Crystal record: Sc6Ru5Co (Immm)

The starting structure is a calculated one from the Alexandria database (agm006074432).

Method
r2SCAN: meta-GGA DFT (our DFT code), gave the structure
HSE06: hybrid DFT (our DFT code), at the r2SCAN geometry
PBEsol: plane-wave DFT (our DFT code), relaxed for itself

Computing times, on virtual CPUs of a shared AMD EPYC server
Method | k-points | One run
r2SCAN (our DFT code) | 7×7×7 | 1.8 min on 1 CPU
r2SCAN (VASP) | 7×7×7 | not given
PBEsol (our DFT code) | 7×7×7 | 62 s on 1 CPU
r2SCAN (our DFT code, second run) | 7×7×7 | 64 s on 1 CPU
HSE06 (our DFT code) | 7×7×7 | 49 s on 12 CPUs
HISS (our DFT code) | 7×7×7 | 70 s on 12 CPUs
One run is the wall time to compute the 12-atom cell from scratch, at fixed geometry with those k-points, plus any analysis of its bands, orbitals and charges, which differs between methods.

The properties listed below are for a state with no moment on Co. HSE06 tends to make a metal's bands too wide and its moments too large, so a GGA is often nearer to measurement. The density of states is a broadened average over interpolated bands, and can be 20% or more from the value at the Fermi level itself.

Structure
data_Sc6Ru5Co
_symmetry_space_group_name_H-M 'Immm'
_symmetry_Int_Tables_number 71
_cell_length_a 4.497
_cell_length_b 6.369
_cell_length_c 13.468
_cell_angle_alpha 90
_cell_angle_beta 90
_cell_angle_gamma 90
loop_
_atom_site_label
_atom_site_fract_x
_atom_site_fract_y
_atom_site_fract_z
Sc1 0 0.249 0
Sc2 0 0.2503 0.3338
Co1 0.5 0 0
Ru1 0 0 0.5
Ru2 0 0 0.1648
Ru3 0 0.5 0.1667

Properties
Formation energy (eV/atom): r2SCAN gives −0.532, PBEsol gives −0.477
Volume per atom (Å³): r2SCAN gives 16.07, PBEsol gives 15.67
Bulk modulus (GPa): PBEsol gives 152
Density of states within 0.4 eV of E_F (states/eV per atom): r2SCAN gives 0.80, HSE06 gives 0.49, PBEsol gives 0.91
Shear modulus (GPa): PBEsol gives 60
Debye temperature from elasticity (K): PBEsol gives 379

It has no band gap in r2SCAN, and the states at the Fermi level are mainly Ru d and Sc d. It has none in HSE06 or HISS either.

Stability
At 0 K, PBEsol finds no imaginary vibration at the zone centre.